Crystal record: Cr5NbC6 (Pmmm)

This crystal was derived from Ta5NbC6 (Pmmm; itself made from TaC by substitution) by replacing Ta by Cr.

VASP relaxed the cell in PBEsol, with PBE PAW potentials (C, Cr_pv, Nb_sv), a 520 eV cutoff, Gaussian smearing of 0.1 eV. That geometry also served for rSCAN (Quantum ESPRESSO) and LDA (Quantum ESPRESSO). A copy was also relaxed with the machine-learned potential PET-OMat-S.

Computing times, on virtual CPUs of a shared server
Method | k-points | One run
PBEsol (VASP) | 9×7×3 | not given
LDA (Quantum ESPRESSO) | 9×7×3 | 8.4 min on 6 CPUs
rSCAN (Quantum ESPRESSO) | 9×7×3 | 5.4 min on 16 CPUs
PET-OMat-S | n/a | under 1 s on 1 CPU
One run is the wall time to compute the 12-atom cell from scratch, at fixed geometry with those k-points, plus any analysis of its bands, orbitals and charges, which differs between methods.

The density of states is a broadened average over interpolated bands, and can be 20% or more from the value at the Fermi level itself. The formation energy's elemental references include diamond-cubic C. The spins were started parallel, and another order may lie lower.

The crystal is orthorhombic (Pmmm). Its primitive cell in fractional coordinates:
a, b, c = 2.923, 4.15, 8.678 Å; α, β, γ = 90°, 90°, 90°
C 0 0.5 0
C 0 0.5 0.3171
C 0.5 0 0.5
C 0 0.5 0.6829
C 0.5 0 0.8372
C 0.5 0 0.1628
Nb 0.5 0.5 0.5
Cr 0 0 0.6723
Cr 0 0 0
Cr 0.5 0.5 0.1608
Cr 0 0 0.3277
Cr 0.5 0.5 0.8392

Formation energy (eV/atom): PBEsol gives 0.014, PET-OMat-S gives 0.073
Spin moment per atom (μB): PBEsol gives 0.40, rSCAN gives 0.81, LDA gives 0.34
Volume per atom (Å³): PBEsol gives 8.77, PET-OMat-S gives 9.07
Bulk modulus (GPa): PET-OMat-S gives 235
Density of states within 0.4 eV of E_F (states/eV per atom): PBEsol gives 0.83, rSCAN gives 0.41, LDA gives 0.85

It has no band gap in PBEsol, and the states at the Fermi level are mainly Cr d. With 13×9×4 k-points in place of 9×7×3, PBEsol gives a spin moment per atom of 0.45 μB.

At 0 K, PET-OMat-S finds it unstable, with imaginary vibration in a supercell of 48 atoms (down to 68i cm⁻¹).